Relaxed structures: Ir5Ge7

In Ir5Ge7, one Ir atom in 15 (5-fold site) was replaced by Fe or Ru. All runs used one cell of 36 atoms, in which the atoms and the lattice relaxed.

Ir5Ge7 (I4mm), relaxed in HSE06:
{"group": "I4mm", "cell": {"a": 7.995, "c": 6.123}, "sites": [["Ge", "2a", 0, 0, 0.389], ["Ge", "4b", 0, 0.5, 0.4025], ["Ge", "8c", 0.2143, 0.2143, 0.9958], ["Ir", "2a", 0, 0, 0.9983], ["Ir", "8d", 0, 0.2502, 0.6575]]}

Ir5Ge7 (I4mm), relaxed in HISS:
{"group": "I4mm", "cell": {"a": 7.948, "c": 6.1}, "sites": [["Ge", "2a", 0, 0, 0.3889], ["Ge", "4b", 0, 0.5, 0.4018], ["Ge", "8c", 0.2141, 0.2141, 0.9971], ["Ir", "2a", 0, 0, 0.9977], ["Ir", "8d", 0, 0.2508, 0.6568]]}

Fe substituting for Ir (5-fold site) in Ir5Ge7 (I4mm), 1 in 15, relaxed in r2SCAN:
{"group": "I4mm", "cell": {"a": 8.004, "c": 18.298}, "sites": [["Fe", "2a", 0, 0, 0.6695], ["Ge", "2a", 0, 0, 0.203], ["Ge", "2a", 0, 0, 0.5437], ["Ge", "2a", 0, 0, 0.8697], ["Ge", "4b", 0, 0.5, 0.0326], ["Ge", "4b", 0, 0.5, 0.1994], ["Ge", "4b", 0, 0.5, 0.3662], ["Ge", "8c", 0.2055, 0.2055, 0.6653], ["Ge", "8c", 0.2144, 0.2144, 0.3338], ["Ge", "8c", 0.2145, 0.2145, 0.0023], ["Ir", "2a", 0, 0, 0.3335], ["Ir", "2a", 0, 0, 0.9999], ["Ir", "8d", 0, 0.2491, 0.7798], ["Ir", "8d", 0, 0.2493, 0.4482], ["Ir", "8d", 0, 0.2514, 0.1153]]}

Fe substituting for Ir (5-fold site) in Ir5Ge7 (I4mm), 1 in 15, relaxed in PBEsol:
{"group": "I4mm", "cell": {"a": 7.992, "c": 18.213}, "sites": [["Fe", "2a", 0, 0, 0.6702], ["Ge", "2a", 0, 0, 0.2037], ["Ge", "2a", 0, 0, 0.5439], ["Ge", "2a", 0, 0, 0.8703], ["Ge", "4b", 0, 0.5, 0.0324], ["Ge", "4b", 0, 0.5, 0.1993], ["Ge", "4b", 0, 0.5, 0.3659], ["Ge", "8c", 0.2056, 0.2056, 0.665], ["Ge", "8c", 0.2149, 0.2149, 0.334], ["Ge", "8c", 0.215, 0.215, 0.0024], ["Ir", "2a", 0, 0, 0.001], ["Ir", "2a", 0, 0, 0.3345], ["Ir", "8d", 0, 0.2477, 0.7794], ["Ir", "8d", 0, 0.248, 0.4479], ["Ir", "8d", 0, 0.2501, 0.1151]]}

Fe substituting for Ir (5-fold site) in Ir5Ge7 (I4mm), 1 in 15, relaxed in r2SCAN+rVV10:
{"group": "I4mm", "cell": {"a": 7.983, "c": 18.233}, "sites": [["Fe", "2a", 0, 0, 0.6696], ["Ge", "2a", 0, 0, 0.2032], ["Ge", "2a", 0, 0, 0.5438], ["Ge", "2a", 0, 0, 0.8699], ["Ge", "4b", 0, 0.5, 0.0325], ["Ge", "4b", 0, 0.5, 0.1994], ["Ge", "4b", 0, 0.5, 0.3661], ["Ge", "8c", 0.2054, 0.2054, 0.6652], ["Ge", "8c", 0.2145, 0.2145, 0.3338], ["Ge", "8c", 0.2146, 0.2146, 0.0023], ["Ir", "2a", 0, 0, 0.0002], ["Ir", "2a", 0, 0, 0.3337], ["Ir", "8d", 0, 0.249, 0.7797], ["Ir", "8d", 0, 0.2492, 0.4481], ["Ir", "8d", 0, 0.2513, 0.1153]]}

Fe substituting for Ir (5-fold site) in Ir5Ge7 (I4mm), 1 in 15, relaxed in HSE06:
{"group": "I4mm", "cell": {"a": 7.963, "c": 18.272}, "sites": [["Fe", "2a", 0, 0, 0.67], ["Ge", "2a", 0, 0, 0.2036], ["Ge", "2a", 0, 0, 0.5447], ["Ge", "2a", 0, 0, 0.8704], ["Ge", "4b", 0, 0.5, 0.0331], ["Ge", "4b", 0, 0.5, 0.1997], ["Ge", "4b", 0, 0.5, 0.3666], ["Ge", "8c", 0.2047, 0.2047, 0.6645], ["Ge", "8c", 0.214, 0.214, 0.0015], ["Ge", "8c", 0.214, 0.214, 0.3328], ["Ir", "2a", 0, 0, 0.0008], ["Ir", "2a", 0, 0, 0.3343], ["Ir", "8d", 0, 0.2492, 0.7801], ["Ir", "8d", 0, 0.2494, 0.4485], ["Ir", "8d", 0, 0.2515, 0.1154]]}

Fe substituting for Ir (5-fold site) in Ir5Ge7 (I4mm), 1 in 15, relaxed in HISS:
{"group": "I4mm", "cell": {"a": 7.917, "c": 18.21}, "sites": [["Fe", "2a", 0, 0, 0.6701], ["Ge", "2a", 0, 0, 0.2037], ["Ge", "2a", 0, 0, 0.5452], ["Ge", "2a", 0, 0, 0.8705], ["Ge", "4b", 0, 0.5, 0.0333], ["Ge", "4b", 0, 0.5, 0.1997], ["Ge", "4b", 0, 0.5, 0.3667], ["Ge", "8c", 0.2044, 0.2044, 0.6644], ["Ge", "8c", 0.2138, 0.2138, 0.0011], ["Ge", "8c", 0.2139, 0.2139, 0.3323], ["Ir", "2a", 0, 0, 0.0009], ["Ir", "2a", 0, 0, 0.3346], ["Ir", "8d", 0, 0.2496, 0.7804], ["Ir", "8d", 0, 0.25, 0.4488], ["Ir", "8d", 0, 0.2517, 0.1154]]}

Ru substituting for Ir (5-fold site) in Ir5Ge7 (I4mm), 1 in 15, relaxed in r2SCAN:
{"group": "I4mm", "cell": {"a": 8.03, "c": 18.363}, "sites": [["Ge", "2a", 0, 0, 0.2028], ["Ge", "2a", 0, 0, 0.5399], ["Ge", "2a", 0, 0, 0.8694], ["Ge", "4b", 0, 0.5, 0.0324], ["Ge", "4b", 0, 0.5, 0.199], ["Ge", "4b", 0, 0.5, 0.3666], ["Ge", "8c", 0.2121, 0.2121, 0.6665], ["Ge", "8c", 0.2143, 0.2143, 0.3342], ["Ge", "8c", 0.2146, 0.2146, 0.0019], ["Ir", "2a", 0, 0, 0.3331], ["Ir", "2a", 0, 0, 0.9997], ["Ir", "8d", 0, 0.2495, 0.4476], ["Ir", "8d", 0, 0.2504, 0.1143], ["Ir", "8d", 0, 0.2512, 0.7811], ["Ru", "2a", 0, 0, 0.6706]]}

Ru substituting for Ir (5-fold site) in Ir5Ge7 (I4mm), 1 in 15, relaxed in PBEsol:
{"group": "I4mm", "cell": {"a": 8.017, "c": 18.282}, "sites": [["Ge", "2a", 0, 0, 0.2034], ["Ge", "2a", 0, 0, 0.5403], ["Ge", "2a", 0, 0, 0.87], ["Ge", "4b", 0, 0.5, 0.0321], ["Ge", "4b", 0, 0.5, 0.1988], ["Ge", "4b", 0, 0.5, 0.3662], ["Ge", "8c", 0.2123, 0.2123, 0.6666], ["Ge", "8c", 0.2147, 0.2147, 0.3344], ["Ge", "8c", 0.2151, 0.2151, 0.002], ["Ir", "2a", 0, 0, 0.0006], ["Ir", "2a", 0, 0, 0.3341], ["Ir", "8d", 0, 0.2483, 0.4473], ["Ir", "8d", 0, 0.2491, 0.114], ["Ir", "8d", 0, 0.2496, 0.7808], ["Ru", "2a", 0, 0, 0.6711]]}

Ru substituting for Ir (5-fold site) in Ir5Ge7 (I4mm), 1 in 15, relaxed in r2SCAN+rVV10:
{"group": "I4mm", "cell": {"a": 8.009, "c": 18.299}, "sites": [["Ge", "2a", 0, 0, 0.2029], ["Ge", "2a", 0, 0, 0.54], ["Ge", "2a", 0, 0, 0.8696], ["Ge", "4b", 0, 0.5, 0.0323], ["Ge", "4b", 0, 0.5, 0.199], ["Ge", "4b", 0, 0.5, 0.3665], ["Ge", "8c", 0.2122, 0.2122, 0.6665], ["Ge", "8c", 0.2144, 0.2144, 0.3342], ["Ge", "8c", 0.2147, 0.2147, 0.0019], ["Ir", "2a", 0, 0, 0.3333], ["Ir", "2a", 0, 0, 0.9999], ["Ir", "8d", 0, 0.2494, 0.4476], ["Ir", "8d", 0, 0.2503, 0.1142], ["Ir", "8d", 0, 0.251, 0.7811], ["Ru", "2a", 0, 0, 0.6706]]}

Ru substituting for Ir (5-fold site) in Ir5Ge7 (I4mm), 1 in 15, relaxed in HSE06:
{"group": "I4mm", "cell": {"a": 7.991, "c": 18.338}, "sites": [["Ge", "2a", 0, 0, 0.2033], ["Ge", "2a", 0, 0, 0.5407], ["Ge", "2a", 0, 0, 0.8701], ["Ge", "4b", 0, 0.5, 0.0328], ["Ge", "4b", 0, 0.5, 0.1993], ["Ge", "4b", 0, 0.5, 0.367], ["Ge", "8c", 0.2114, 0.2114, 0.6658], ["Ge", "8c", 0.214, 0.214, 0.3334], ["Ge", "8c", 0.2141, 0.2141, 0.0011], ["Ir", "2a", 0, 0, 0.0006], ["Ir", "2a", 0, 0, 0.3338], ["Ir", "8d", 0, 0.2495, 0.448], ["Ir", "8d", 0, 0.2505, 0.1144], ["Ir", "8d", 0, 0.2513, 0.7814], ["Ru", "2a", 0, 0, 0.6711]]}

Ru substituting for Ir (5-fold site) in Ir5Ge7 (I4mm), 1 in 15, relaxed in HISS:
{"group": "I4mm", "cell": {"a": 7.945, "c": 18.283}, "sites": [["Ge", "2a", 0, 0, 0.2034], ["Ge", "2a", 0, 0, 0.5409], ["Ge", "2a", 0, 0, 0.8702], ["Ge", "4b", 0, 0.5, 0.033], ["Ge", "4b", 0, 0.5, 0.1994], ["Ge", "4b", 0, 0.5, 0.3671], ["Ge", "8c", 0.2113, 0.2113, 0.6655], ["Ge", "8c", 0.2139, 0.2139, 0.333], ["Ge", "8c", 0.214, 0.214, 0.0008], ["Ir", "2a", 0, 0, 0.0008], ["Ir", "2a", 0, 0, 0.334], ["Ir", "8d", 0, 0.2501, 0.4484], ["Ir", "8d", 0, 0.2508, 0.1144], ["Ir", "8d", 0, 0.2515, 0.7816], ["Ru", "2a", 0, 0, 0.671]]}
